Relaxed structures: Nb2CN

The C and N atoms of Nb2CN were arranged in different patterns on the sites that they share. All patterns used one cell of 16 atoms with 8 of these sites, and the atoms and the lattice relaxed.

Nb2CN (Imma), relaxed in PBE (Quantum ESPRESSO):
{"group": "Imma", "cell": {"a": 6.308, "b": 8.915, "c": 6.301}, "sites": [["C", "4a", 0, 0, 0], ["C", "4c", 0.25, 0.25, 0.25], ["N", "4b", 0, 0, 0.5], ["N", "4d", 0.25, 0.25, 0.75], ["Nb", "4e", 0, 0.25, 0.0089], ["Nb", "4e", 0, 0.25, 0.4846], ["Nb", "8g", 0.25, 0.0078, 0.25]]}

Nb2CN (Fd-3m), relaxed in PBE (Quantum ESPRESSO):
{"group": "Fd-3m", "origin": 2, "cell": {"a": 8.921}, "sites": [["C", "16d", 0, 0, 0.5], ["N", "16c", 0, 0, 0], ["Nb", "32e", 0.0054, 0.0054, 0.7446]]}
